Crystal record: TaW2MoP4 (Amm2)

TaW2MoP4 was modelled from TaW2MoN4 (Amm2; itself made from WN by substitution) by replacing N by P.

Structure relaxed by r2SCAN in the program VASP. Relaxed separately: PBEsol (VASP), the machine-learned potential PET-OMat-S and MS2 (VASP).

Computing times, on virtual CPUs of a shared server
Method | k-points | One run
r2SCAN (VASP) | 12×7×7 | not given
r2SCAN (GPAW) | 12×7×7 | 9.3 min on 8 CPUs
PBEsol (VASP) | 12×7×7 | not given
MS2 (VASP) | 12×7×7 | not given
PET-OMat-S | n/a | under 1 s on 1 CPU
One run is the wall time to compute the 8-atom cell from scratch, at fixed geometry with those k-points, plus any analysis of its bands, orbitals and charges, which differs between methods.

The density of states is a broadened average over interpolated bands, and can be 20% or more from the value at the Fermi level itself. The formation energy's elemental references include orthorhombic P.

The crystal is orthorhombic (Amm2). Its primitive cell in POSCAR format:
TaW2MoP4
1.0
3.2192 0 0
0 3.2576 5.6354
0 -3.2576 5.6354
P Mo Ta W
4 1 1 2
Direct
0 0.3396 0.8299
0 0.8299 0.3396
0 0.3337 0.3337
0 0.8304 0.8304
0.5 0.499 0.499
0.5 0.0009 0.0009
0.5 0.497 0.0028
0.5 0.0028 0.497

Property | r2SCAN | PBEsol | PET-OMat-S | MS2
Formation energy (eV/atom) | −0.638 | −0.690 | −0.598 | −0.536
Volume per atom (Å³) | 14.77 | 14.53 | 14.91 | 14.60
Bulk modulus (GPa) | n/a | n/a | 213 | n/a
Density of states at E_F (states/eV per atom) | 0.36 | 0.38 | n/a | 0.37

It has no band gap in r2SCAN, and the states at the Fermi level are mainly W d, Mo d and Ta d.

At 0 K, PET-OMat-S finds no imaginary vibration in a supercell of 16 atoms.